Relaxed structures: Ba2IrPdIn4

Films of Ba2IrPdIn4 were cut with (010) or (110) faces. Each has the bulk's composition, and bare surfaces. Indices refer to the conventional cell of the ordered crystal (Amm2). The in-plane lattice was held at the bulk's, and all atoms relaxed.

Ba2IrPdIn4 (Amm2), relaxed in PBEsol:
{"group": "Amm2", "cell": {"a": 8.035, "b": 4.507, "c": 11.212}, "sites": [["Ba", "2a", 0, 0, 0.0001], ["Ba", "2b", 0.5, 0, 0.1084], ["In", "4c", 0.1921, 0, 0.7165], ["In", "4c", 0.3021, 0, 0.3931], ["Ir", "2a", 0, 0, 0.2711], ["Pd", "2b", 0.5, 0, 0.8348]]}

The (010) surface of Ba2IrPdIn4 (Amm2), 9.0 Å film, relaxed in r2SCAN:
32
Lattice="11.6763 0 0 0 8.0889 0 0 0 19.7505" pbc="T T F"
Ba 6.203 0 6.291
In 9.955 2.415 6.468
Ba 6.867 4.044 6.457
In 9.955 5.674 6.468
In 2.97 1.491 6.625
In 2.97 6.598 6.625
Pd 3.996 4.044 6.876
Ir 8.905 0 6.999
Ba 1.219 4.044 8.308
Ba 11.654 0 8.413
Pd 9.654 4.044 8.794
Ir 3.339 0 8.936
In 4.817 2.377 8.939
In 4.817 5.712 8.939
In 8.109 1.7 8.971
In 8.109 6.389 8.971
Ir 9.178 0 10.815
In 2.271 1.7 10.78
In 10.655 2.377 10.812
In 10.655 5.712 10.812
In 2.271 6.389 10.78
Pd 3.816 4.044 10.956
Ba 5.816 0 11.338
Ba 7.057 4.044 11.442
Ir 3.067 0 12.751
Pd 9.834 4.044 12.875
In 8.808 1.491 13.126
In 8.808 6.598 13.126
In 4.116 2.415 13.282
Ba 1.028 4.044 13.294
In 4.116 5.674 13.282
Ba 0.365 0 13.46

The (010) surface of Ba2IrPdIn4 (Amm2), 9.0 Å film, relaxed in PBEsol:
32
Lattice="11.2111 0 0 0 8.0351 0 0 0 19.7505" pbc="T T F"
Ba 5.797 0 6.376
In 9.87 2.353 6.468
Ba 6.776 4.018 6.468
In 9.87 5.682 6.468
In 2.525 1.545 6.567
In 2.525 6.49 6.567
Pd 3.762 4.018 6.728
Ir 8.597 0 6.881
Ba 1.226 4.018 8.536
Ba 11.116 0 8.64
Ir 3.125 0 8.814
In 4.576 2.4 8.797
Pd 9.343 4.018 8.79
In 4.576 5.635 8.797
In 7.866 1.644 8.895
In 7.866 6.391 8.895
Ir 8.73 0 10.937
In 2.26 1.644 10.856
In 2.26 6.391 10.856
In 10.181 2.4 10.954
Pd 3.737 4.018 10.961
In 10.181 5.635 10.954
Ba 5.51 0 11.11
Ba 6.832 4.018 11.214
Ir 2.991 0 12.869
Pd 9.367 4.018 13.023
In 8.13 1.545 13.183
In 8.13 6.49 13.183
In 4.264 2.353 13.282
Ba 1.17 4.018 13.282
In 4.264 5.682 13.282
Ba 0.192 0 13.375

The (110) surface of Ba2IrPdIn4 (Amm2), 9.8 Å film, relaxed in r2SCAN:
40
Lattice="11.6763 0 0 0 9.2704 0 0 0 22.4083" pbc="T T F"
In 4.445 2.041 6.813
In 2.66 6.691 6.768
Ba 6.152 8.037 6.87
Ba 1.144 3.411 7.012
Pd 9.865 3.681 7.612
Ir 8.823 8.297 7.885
In 2.529 0.204 8.069
In 4.575 4.886 8.079
In 10.471 1.106 8.346
In 8.304 5.732 8.516
Ba 7.269 2.306 8.856
Ba 11.485 7.088 8.953
Ir 3.186 7.099 9.377
Pd 3.929 2.521 9.463
In 10.577 3.85 10.165
In 4.72 9.223 10.298
In 2.323 4.642 10.388
In 8.166 8.463 10.382
Ba 1.351 1.317 11.204
Pd 9.806 1.317 11.204
Ba 5.704 5.952 11.204
Ir 9.064 5.952 11.204
In 8.166 3.441 12.027
In 2.323 7.262 12.021
In 4.72 2.681 12.111
In 10.577 8.054 12.243
Pd 3.929 0.113 12.945
Ir 3.186 4.805 13.031
Ba 11.485 4.816 13.455
Ba 7.269 0.327 13.552
In 8.304 6.172 13.893
In 10.471 1.528 14.063
In 2.529 2.43 14.34
In 4.575 7.018 14.33
Ir 8.823 3.607 14.523
Pd 9.865 8.224 14.797
Ba 1.144 8.493 15.396
Ba 6.152 3.867 15.538
In 4.445 0.593 15.595
In 2.66 5.214 15.641

The (110) surface of Ba2IrPdIn4 (Amm2), 9.8 Å film, relaxed in PBEsol:
40
Lattice="11.2111 0 0 0 9.2128 0 0 0 22.4083" pbc="T T F"
In 4.306 2.042 6.779
In 2.539 6.694 6.769
Ba 5.868 8.027 6.851
Ba 1.135 3.471 7.025
Pd 9.476 3.645 7.626
Ir 8.452 8.246 7.913
In 2.371 0.245 8.091
In 4.478 4.886 8.09
In 10.15 1.077 8.317
In 7.884 5.676 8.502
Ba 7.01 2.255 8.873
Ba 11.003 7.023 9.003
Pd 3.769 2.503 9.428
Ir 3.047 7.063 9.39
In 10.19 3.815 10.164
In 4.569 9.169 10.325
In 2.194 4.605 10.381
In 7.786 8.415 10.403
Ba 1.329 1.309 11.204
Pd 9.425 1.309 11.204
Ba 5.44 5.915 11.204
Ir 8.679 5.915 11.204
In 7.786 3.415 12.006
In 2.194 7.225 12.028
In 4.569 2.661 12.083
In 10.19 8.015 12.244
Pd 3.769 0.115 12.98
Ir 3.047 4.768 13.019
Ba 11.003 4.807 13.406
Ba 7.01 0.363 13.536
In 7.884 6.154 13.906
In 10.15 1.541 14.091
In 2.371 2.372 14.317
In 4.478 6.945 14.318
Ir 8.452 3.584 14.495
Pd 9.476 8.185 14.782
Ba 1.135 8.36 15.383
In 4.306 0.576 15.629
Ba 5.868 3.804 15.558
In 2.539 5.137 15.639
